Trigonal Hf2CSb from first principles

The starting structure is a calculated one from the Alexandria database (agm001954485).

Method
The geometry is from r2SCAN (our DFT code, 500 eV cutoff) under symmetry constraints. Single-point runs followed with the hybrid HSE06 (our DFT code). Values from PBEsol (our DFT code) and the machine-learned potential PET-MAD-S 1.6 follow a separate relaxation.

Computing times, on virtual CPUs of a shared Intel Xeon server
Method | k-points | One run
r2SCAN (our DFT code) | 14×14×14 | 99 s on 2 CPUs
r2SCAN (VASP) | 14×14×14 | not given
PBEsol (our DFT code) | 14×14×14 | 2.2 min on 1 CPU
OFR2 (VASP) | 14×14×14 | not given
r2SCAN+rVV10 (our DFT code) | 14×14×14 | 1.8 min on 1 CPU
HSE06 (our DFT code) | 13×13×13 | 62 s on 16 CPUs
PET-MAD-S 1.6 | n/a | under 1 s on 1 CPU
One run is the wall time to compute the 4-atom cell from scratch, at fixed geometry with those k-points, plus any analysis of its bands, orbitals and charges, which differs between methods.

The formation energy's elemental references include diamond-cubic C. The Fermi velocity is from interpolated bands, which at times puts it 10 to 20% too low. HSE06 tends to make a metal's bands too wide and its moments too large, so a GGA is often nearer to measurement. The density of states is a broadened average over interpolated bands, and can be 20% or more from the value at the Fermi level itself.

Structure
The crystal is trigonal (R-3m). Its primitive cell in POSCAR format:
Hf2CSb
1.0
3.4365 0 0
-1.7182 -2.9761 0
0 1.984 -6.8825
C Sb Hf
1 1 2
Direct
0 0 0
0.5 0 0.5
0.7232 0.4464 0.1695
0.2768 0.5536 0.8305

Properties
Property | r2SCAN | HSE06 | PBEsol | PET-MAD-S 1.6
Formation energy (eV/atom) | −0.784 | n/a | −0.751 | −0.866
Volume per atom (Å³) | 17.60 | n/a | 17.17 | 17.28
Bulk modulus (GPa) | n/a | n/a | 147 | 133
Density of states at E_F (states/eV per atom) | 0.46 | 0.40 | 0.52 | n/a
Shear modulus (GPa) | n/a | n/a | 48 | 73
Debye temperature from elasticity (K) | n/a | n/a | 260 | 319
Highest phonon at Γ (cm⁻¹) | n/a | n/a | 587 | 555
Mean Fermi velocity (10⁵ m/s) | 5.6 | 6.4 | 5.4 | n/a

It has no band gap in r2SCAN, and the states at the Fermi level are mainly Hf d and Sb p. It has none in HSE06 either.

Stability
At 0 K, PBEsol finds no imaginary vibration at the zone centre.